Relaxed structures: CsRbTl2Cl6

In CsRbTl2Cl6, every Tl atom was replaced by Al or In. Each began in the structure of CsRbTl2Cl6, and the atoms and the lattice relaxed within its symmetry.

CsRbAl2Cl6 (F-43m), relaxed in PBEsol (ABINIT):
{"group": "F-43m", "cell": {"a": 10.31}, "sites": [["Al", "4a", 0, 0, 0], ["Al", "4b", 0, 0, 0.5], ["Cl", "24f", 0, 0, 0.2272], ["Cs", "4d", 0.25, 0.25, 0.75], ["Rb", "4c", 0.25, 0.25, 0.25]]}

CsRbIn2Cl6 (F-43m), unstable to distortion according to a learned potential, relaxed in PBEsol (ABINIT):
{"group": "F-43m", "cell": {"a": 10.859}, "sites": [["Cl", "24f", 0, 0, 0.2332], ["Cs", "4d", 0.25, 0.25, 0.75], ["In", "4a", 0, 0, 0], ["In", "4b", 0, 0, 0.5], ["Rb", "4c", 0.25, 0.25, 0.25]]}

CsRbAl2Cl6 (F-43m), held on the lattice of CsRbTl2Cl6, relaxed in r2SCAN (VASP):
{"group": "F-43m", "cell": {"a": 11.13}, "sites": [["Al", "4a", 0, 0, 0], ["Al", "4b", 0, 0, 0.5], ["Cl", "24f", 0, 0, 0.2138], ["Cs", "4d", 0.25, 0.25, 0.75], ["Rb", "4c", 0.25, 0.25, 0.25]]}

CsRbAl2Cl6 (F-43m), held on the lattice of CsRbTl2Cl6, relaxed in PBEsol (ABINIT):
{"group": "F-43m", "cell": {"a": 11.019}, "sites": [["Al", "4a", 0, 0, 0], ["Al", "4b", 0, 0, 0.5], ["Cl", "24f", 0, 0, 0.2162], ["Cs", "4c", 0.25, 0.25, 0.25], ["Rb", "4d", 0.25, 0.25, 0.75]]}
